Trigonal Sm2Fe15Si2 from first principles

The starting structure is Materials Project mp-1188924.

VASP relaxed the atoms and the lattice in PBE, with PBE PAW potentials (Si, Fe_pv, Sm_3), a 520 eV cutoff, Gaussian smearing of 0.1 eV and 4×4×4 k-points along the computed cell's own vectors. The spins are collinear and spin–orbit coupling is left out, so no moment has an orbital part. An atom's moment is the part within a sphere round it, so the atoms' moments needn't add up to the cell's. In a test, such moments on V to Ni lay typically 0.2 to 0.4 μB from measured ordered moments.

Computing times, on virtual CPUs of a shared Intel Xeon server
Method | k-points | Work | Runs | Total CPU time
PBE (VASP) | 4×4×4 | 1 cell of 19 atoms, relaxed | 3 | 56 min
A total includes any relaxation, mostly from another method's geometry, and further runs for band edges, spin states, other properties or references, whose cells and meshes can differ.

The 4f electrons of Sm are frozen in the core, as in Sm³⁺, so no computed moment includes theirs. By Hund's rules the free ion has 0.71 μB, from spin and orbit together, and a crystal's field can lower that. The PBE formation energy is against the pure elements, each relaxed by the same method, and has no fitted corrections. In a test on known compounds, such values lay typically 0.05 eV per atom from measured enthalpies, and over 0.18 in one case of ten. It doesn't show whether the crystal is stable against other compounds.

The crystal is trigonal, R-3m (No. 166, hexagonal axes), with a = 8.353 Å, c = 12.567 Å. These and the sites are of the conventional cell, and the computed one has 19 atoms.

Element | Site | Position | Spin moment in PBE, without the 4f electrons of Sm (μB)
Si | 6c | 0, 0, 0.1009 | −0.06
Fe | 9d | 0, 1/2, 1/2 | 1.66
Fe | 18f | 0, 0.2916, 0 | 2.19
Fe | 18h | 0.5015, 0.0031, 0.1597 | 1.98
Sm | 6c | 0, 0, 0.3459 | −0.24

Net spin moment of the 19-atom cell, without the 4f electrons of Sm: PBE gives 28.49 μB
Formation energy: PBE gives −0.056 eV/atom
Volume: PBE gives 13.32 Å³ per atom

In PBE the state given has parallel spins, and no gap or one of under 0.1 eV. Its spins started with sizes of 3 μB on Fe. The crystal was relaxed from a start with parallel spins. No other order was tried, so the true one is left open. The relaxation kept the symmetry of the atoms and their starting spins. Any distortions of under 0.02 Å were then averaged out.

The measured lattice constant a is 8.52 Å (quoted by Bessais, 2021), while PBE gives 8.353 Å. The measured lattice constant c is 12.428 Å (quoted by Bessais, 2021), while PBE gives 12.567 Å.